Ca3MgTe4 (Pm-3m)

This crystal was modelled from CaTe (Fm-3m) by replacing 25% of the Ca by Mg in an ordered pattern.

VASP relaxed the cell in r2SCAN, with PBE PAW potentials (Mg, Ca_sv, Te), a 450 eV cutoff, Gaussian smearing of 0.02 eV. A copy was also relaxed with PBEsol (VASP).

Computing times, on virtual CPUs of a shared Intel Xeon server
Method | k-points | One run
r2SCAN (VASP) | 4×4×4 | 1.8 min on 1 CPU
PBEsol (VASP) | 4×4×4 | 38 s on 1 CPU
TM (VASP) | 4×4×4 | 1.7 min on 1 CPU
revM06 (VASP) | 2×2×2 | 2.6 min on 1 CPU
HSE06 (VASP) | 2×2×2 | 1.9 min on 1 CPU
One run is the wall time to compute the 8-atom cell from scratch, at fixed geometry with those k-points, plus any analysis of its bands, orbitals and charges, which differs between methods.

Spin-orbit coupling is left out of the properties listed below, though the crystal holds Te. The thermal expansion is from quasi-harmonic theory to first order, for the perfect crystal. Against 85 measured crystals, PBEsol's mean coefficient was typically 8% off in insulators and 12% in metals, mostly too low, and one time in ten a quarter off or more. The phonons were computed in supercells, with k-meshes of their own.

The crystal is cubic (Pm-3m). Its primitive cell in extended XYZ format, in Å:
8
Lattice="6.2971 0 0 0 6.2971 0 0 0 6.2971" pbc="T T T"
Mg 0 0 0
Ca 0 3.149 3.149
Ca 3.149 0 3.149
Ca 3.149 3.149 0
Te 3.149 3.149 3.149
Te 3.149 0 0
Te 0 3.149 0
Te 0 0 3.149

Property | Method and value
Band gap (eV) | r2SCAN gives 0.84, PBEsol gives 0.32
Formation energy (eV/atom) | r2SCAN gives −1.650, PBEsol gives −1.414
Volume per atom (Å³) | r2SCAN gives 31.21, PBEsol gives 30.06
Mean linear thermal expansion coefficient at 300 K (10⁻⁶/K) | PBEsol gives 21.7

In r2SCAN the gap is direct in this ordered cell; the valence edge is mainly Te p; the conduction edge is mainly Mg s and Te s. revM06 typically makes a semiconductor's gap 1.3 eV too wide. The hybrid revM06 in the program VASP disagrees on the band gap, giving 2.42 eV. GLLB-SC in the program GPAW has no result, as it didn't converge within the allowed steps.

At 0 K, r2SCAN finds it unstable, with imaginary vibration at the zone centre (down to 42i cm⁻¹), though PBEsol finds no imaginary vibration at the zone centre. Its r2SCAN energy of mixing from CaTe and MgTe in the Fm-3m structure is +38 meV/atom.